Computed properties of HfMn2P2 (I4/mmm)

HfMn2P2 was built from ZrMn2P2 (I4/mmm) by replacing Zr by Hf.

Method
We optimised the atoms and lattice with plane-wave PBEsol in Quantum ESPRESSO, keeping the symmetry. For comparison we relaxed it with the machine-learned potential SevenNet-l3i5, r2SCAN (VASP) and optPBE-vdW (VASP).

Computing times, on virtual CPUs of a shared Intel Xeon server
Method | k-points | One run
PBEsol (Quantum ESPRESSO) | 10×10×10 | 99 s on 4 CPUs
optPBE-vdW (VASP) | 10×10×10 | not given
r2SCAN (VASP) | 10×10×10 | not given
RPA@r2SCAN (VASP) | n/a | not given
SevenNet-l3i5 | n/a | under 1 s on 1 CPU
PBEsol+DMFT (w2dynamics) | 14×14×14 | not given
One run is the wall time to compute the 5-atom cell from scratch, at fixed geometry with those k-points, plus any analysis of its bands, orbitals and charges, which differs between methods. The RPA's time for a cell covers about twenty starts of its program, on the primitive cell and several k-meshes, which count as one run. DMFT's k-points and times are for primitive cells, which can have fewer atoms, and one run covers its bands and all the iterations of its loop.

The properties listed below are for a state with no moment on Mn. The formation energy's elemental references include antiferromagnetic fcc Mn and orthorhombic P. optPBE-vdW is a nonlocal van der Waals functional whose exchange was fitted to molecular dimers. The density of states is a broadened average over interpolated bands, and can be 20% or more from the value at the Fermi level itself.

Structure
The crystal is tetragonal, I4/mmm (No. 139), with a = 3.794 Å, c = 8.851 Å. Its sites are P 4e (0, 0, 0.371); Mn 4d (0, 1/2, 1/4); Hf 2a (0, 0, 0).

Stability
At 0 K, SevenNet-l3i5 finds it unstable, with imaginary vibration in a supercell of 40 atoms (down to 60i cm⁻¹). The RPA's numerical error is about 5 meV per atom in a crystal with a clear gap and 15 in one without, or at times three times that, so it doesn't resolve smaller differences. Its formation energies count from magnetic elements whose own energies can be 0.1 to 0.2 eV per atom off. In RPA@r2SCAN (VASP), at the PBEsol geometry and so with some strain energy, this crystal's formation energy from the elements is −0.730 eV/atom.

Properties
Property | PBEsol | SevenNet-l3i5 | r2SCAN | optPBE-vdW
Formation energy (eV/atom) | −0.927 | −0.852 | −0.687 | −0.759
Volume per atom (Å³) | 12.74 | 13.52 | 12.84 | 13.27
Bulk modulus (GPa) | n/a | 222 | n/a | n/a
Density of states at E_F (states/eV per atom) | 0.71 | n/a | 0.64 | 0.71

It has no band gap in PBEsol, and the states at the Fermi level are mainly Mn d. The hybrid HSE06 in the program VASP has no result, as it failed a test of convergence. Dynamical mean-field theory (PBEsol+DMFT in w2dynamics; U = 6 eV and J = 0.76 eV on Mn d; a static U of 2 eV on P p) describes the paramagnet at 600 K. Such results depend on U and J, and some true Mott insulators stay metals. The paramagnet is a Fermi liquid. It has a mass enhancement of 1.3 and no large unscreened d moment.